Relaxed structures: SrTaNb2C6

Biaxial strain was applied to SrTaNb2C6 in the (010) plane. Positive strain is tensile. Indices refer to the conventional cell of the ordered crystal (Cm). On the hexagonal axes of the simpler crystal in which Ta and Nb aren't told apart, (010) is of the type {11-20}. The atoms and the rest of the lattice relaxed, so that the only stress is the imposed one.

SrTaNb2C6 (Cm), -1.2% biaxial strain in the (010) plane, relaxed in PBE:
{"group": "Cm", "cell": {"a": 6.832, "b": 11.671, "c": 3.316, "beta": 108.31}, "sites": [["C", "4b", 0.2499, 0.3741, 0.1701], ["C", "4b", 0.3144, 0.0601, 0.5289], ["C", "4b", 0.434, 0.3156, 0.2888], ["Nb", "4b", 0.2402, 0.2299, 0.6197], ["Sr", "2a", 0.496, 0.5, 0.8423], ["Ta", "2a", 0.027, 0.5, 0.1371]]}

SrTaNb2C6 (Cm), -2.4% biaxial strain in the (010) plane, relaxed in PBE:
{"group": "Cm", "cell": {"a": 6.749, "b": 11.817, "c": 3.276, "beta": 108.31}, "sites": [["C", "4b", 0.2482, 0.3736, 0.17], ["C", "4b", 0.3135, 0.0596, 0.5271], ["C", "4b", 0.4343, 0.3163, 0.2877], ["Nb", "4b", 0.2442, 0.2273, 0.623], ["Sr", "2a", 0.4939, 0.5, 0.8404], ["Ta", "2a", 0.0258, 0.5, 0.1383]]}

SrTaNb2C6 (Cm), -3.6% biaxial strain in the (010) plane, relaxed in PBE:
{"group": "Cm", "cell": {"a": 6.666, "b": 11.973, "c": 3.236, "beta": 108.31}, "sites": [["C", "4b", 0.2464, 0.3729, 0.1701], ["C", "4b", 0.3117, 0.059, 0.5238], ["C", "4b", 0.4346, 0.3166, 0.2873], ["Nb", "4b", 0.2493, 0.2244, 0.6279], ["Sr", "2a", 0.4911, 0.5, 0.8387], ["Ta", "2a", 0.025, 0.5, 0.1377]]}

SrTaNb2C6 (Cm), -3.6% biaxial strain in the (010) plane, other dimensions held, relaxed in PBE:
{"group": "Cm", "cell": {"a": 6.666, "b": 11.53, "c": 3.236, "beta": 108.31}, "sites": [["C", "4b", 0.248, 0.3737, 0.166], ["C", "4b", 0.3112, 0.0608, 0.5216], ["C", "4b", 0.4374, 0.3156, 0.29], ["Nb", "4b", 0.2453, 0.2308, 0.6335], ["Sr", "2a", 0.4932, 0.5, 0.8348], ["Ta", "2a", 0.0229, 0.5, 0.1376]]}
